Crystal record: Co2RhNi3Zn6 (Immm)

This crystal was modelled from RhNiZn2 (Fm-3m) by replacing 66.7% of the Rh by Co in an ordered pattern.

r2SCAN: meta-GGA DFT, gave the structure
HSE06: hybrid DFT, relaxed for itself
PBEsol: plane-wave DFT, relaxed for itself
MACE-MPA-0: machine-learned potential, relaxed for itself

Computing times, on virtual CPUs of a shared AMD EPYC server
Method | k-points | One run
r2SCAN | 7×7×7 | 1.9 min on 1 CPU
PBEsol | 7×7×7 | 55 s on 1 CPU
HSE06 | 7×7×7 | 1.7 min on 12 CPUs
MACE-MPA-0 | n/a | under 1 s on 1 CPU
One run is the wall time to compute the 12-atom cell from scratch, at fixed geometry with those k-points, plus any analysis of its bands, orbitals and charges, which differs between methods.

The properties listed below are for a state with no moment on Co or Ni. HSE06 tends to make a metal's bands too wide and its moments too large, so a GGA is often nearer to measurement. The density of states is a broadened average over interpolated bands, and can be 20% or more from the value at the Fermi level itself.

Property | r2SCAN | HSE06 | PBEsol | MACE-MPA-0
Formation energy (eV/atom) | −0.155 | −0.101 | −0.198 | −0.176
Volume per atom (Å³) | 11.79 | 11.98 | 11.69 | 12.46
Bulk modulus (GPa) | n/a | n/a | 183 | 148
Density of states within 0.4 eV of E_F (states/eV per atom) | 0.58 | 0.34 | 0.73 | n/a
Shear modulus (GPa) | n/a | n/a | 74 | 50
Debye temperature from elasticity (K) | n/a | n/a | 414 | 346

It has no band gap in r2SCAN, and the states at the Fermi level are mainly Co d and Ni d. It has none in HSE06 either.

At 0 K, r2SCAN finds no imaginary vibration at the zone centre. Its r2SCAN energy of mixing from RhNiZn2 and CoNiZn2 in the Fm-3m structure is +5 meV/atom.

{"space_group": "Immm (No. 71)", "abc_angstrom": [4.053, 5.743, 12.161], "angles": [90, 90, 90], "sites": [["Ni", "4i", 0, 0, 0.3344], ["Ni", "2a", 0, 0, 0], ["Zn", "4h", 0.5, 0.2393, 0], ["Zn", "8l", 0, 0.2448, 0.1699], ["Co", "4j", 0.5, 0, 0.1676], ["Rh", "2d", 0, 0.5, 0]]}